Relaxed structures: K2FeRuO6

In K2FeRuO6, a fraction x of the Fe atoms was replaced by Os. Every composition used one cell of 20 atoms with 2 of these sites, and the atoms and the lattice relaxed.

K2FeRuO6 (R-3m), spin-polarized, relaxed in r2SCAN (VASP):
{"group": "R-3m", "cell": {"a": 5.461, "c": 26.992}, "sites": [["Fe", "6c", 0, 0, 0.1296], ["K", "3a", 0, 0, 0], ["K", "3b", 0, 0, 0.5], ["K", "6c", 0, 0, 0.2493], ["O", "9d", 0, 0.5, 0.5], ["O", "9e", 0, 0.5, 0], ["O", "18h", 0.0058, 0.5029, 0.2523], ["Ru", "6c", 0, 0, 0.3765]]}

K2FeRuO6 (R-3m), spin-polarized, relaxed in PBEsol (VASP):
{"group": "R-3m", "cell": {"a": 5.416, "c": 26.723}, "sites": [["Fe", "6c", 0, 0, 0.3707], ["K", "3a", 0, 0, 0], ["K", "3b", 0, 0, 0.5], ["K", "6c", 0, 0, 0.2509], ["O", "9d", 0, 0.5, 0.5], ["O", "9e", 0, 0.5, 0], ["O", "18h", 0.0029, 0.5015, 0.7515], ["Ru", "6c", 0, 0, 0.1231]]}

K4FeOsRu2O12 (R3m), spin-polarized, relaxed in PBEsol (VASP) (doubtful):
{"group": "R3m", "cell": {"a": 5.489, "c": 26.952}, "sites": [["Fe", "3a", 0, 0, 0.8518], ["K", "3a", 0, 0, 0.2314], ["K", "3a", 0, 0, 0.4829], ["K", "3a", 0, 0, 0.7334], ["K", "3a", 0, 0, 0.9824], ["O", "9b", 0.0096, 0.5048, 0.2357], ["O", "9b", 0.1667, 0.3335, 0.0654], ["O", "9b", 0.1682, 0.3364, 0.3164], ["O", "9b", 0.1716, 0.3431, 0.815], ["Os", "3a", 0, 0, 0.6074], ["Ru", "3a", 0, 0, 0.1075], ["Ru", "3a", 0, 0, 0.3589]]}

K2OsRuO6 (R-3m), spin-polarized, relaxed in PBEsol (VASP) (doubtful):
{"group": "R-3m", "cell": {"a": 5.478, "c": 26.86}, "sites": [["K", "3a", 0, 0, 0], ["K", "3b", 0, 0, 0.5], ["K", "6c", 0, 0, 0.2484], ["O", "9d", 0, 0.5, 0.5], ["O", "9e", 0, 0.5, 0], ["O", "18h", 0.0012, 0.5006, 0.251], ["Os", "6c", 0, 0, 0.3756], ["Ru", "6c", 0, 0, 0.1256]]}
